Relaxed structures: ZnF2

In ZnF2, every Zn atom was replaced by Mg or Hg. Each began in the structure of ZnF2, and the atoms and the lattice relaxed within its symmetry.

ZnF2 (Pbcn), relaxed in PBEsol (our DFT code):
{"group": "Pbcn", "cell": {"a": 4.677, "b": 5.678, "c": 5.149}, "sites": [["F", "8d", 0.231, 0.1127, 0.4196], ["Zn", "4c", 0, 0.1612, 0.75]]}

ZnF2 (Pbcn), relaxed in r2SCAN+D4 (our DFT code):
{"group": "Pbcn", "cell": {"a": 4.661, "b": 5.646, "c": 5.128}, "sites": [["F", "8d", 0.2321, 0.1116, 0.4198], ["Zn", "4c", 0, 0.1621, 0.75]]}

ZnF2 (Pbcn), relaxed in revPBE+D3 (SIESTA):
{"group": "Pbcn", "cell": {"a": 4.68, "b": 5.693, "c": 5.226}, "sites": [["F", "8d", 0.2348, 0.1021, 0.4247], ["Zn", "4c", 0, 0.1738, 0.75]]}

MgF2 (Pbcn), relaxed in PBEsol (our DFT code):
{"group": "Pbcn", "cell": {"a": 4.608, "b": 5.57, "c": 5.065}, "sites": [["F", "8d", 0.229, 0.1147, 0.418], ["Mg", "4c", 0, 0.1574, 0.75]]}

MgF2 (Pbcn), relaxed in revPBE+D3 (SIESTA):
{"group": "Pbcn", "cell": {"a": 4.653, "b": 5.666, "c": 5.169}, "sites": [["F", "8d", 0.2308, 0.1114, 0.4195], ["Mg", "4c", 0, 0.1606, 0.75]]}

HgF2 (Fm-3m), relaxed in PBEsol (our DFT code):
{"group": "Fm-3m", "cell": {"a": 5.539}, "sites": [["F", "8c", 0.25, 0.25, 0.25], ["Hg", "4b", 0, 0, 0.5]]}

HgF2 (Fm-3m), relaxed in r2SCAN+D4 (our DFT code):
{"group": "Fm-3m", "cell": {"a": 5.535}, "sites": [["F", "8c", 0.25, 0.25, 0.25], ["Hg", "4b", 0, 0, 0.5]]}

HgF2 (Fm-3m), relaxed in revPBE+D3 (SIESTA):
{"group": "Fm-3m", "cell": {"a": 5.558}, "sites": [["F", "8c", 0.25, 0.25, 0.25], ["Hg", "4b", 0, 0, 0.5]]}
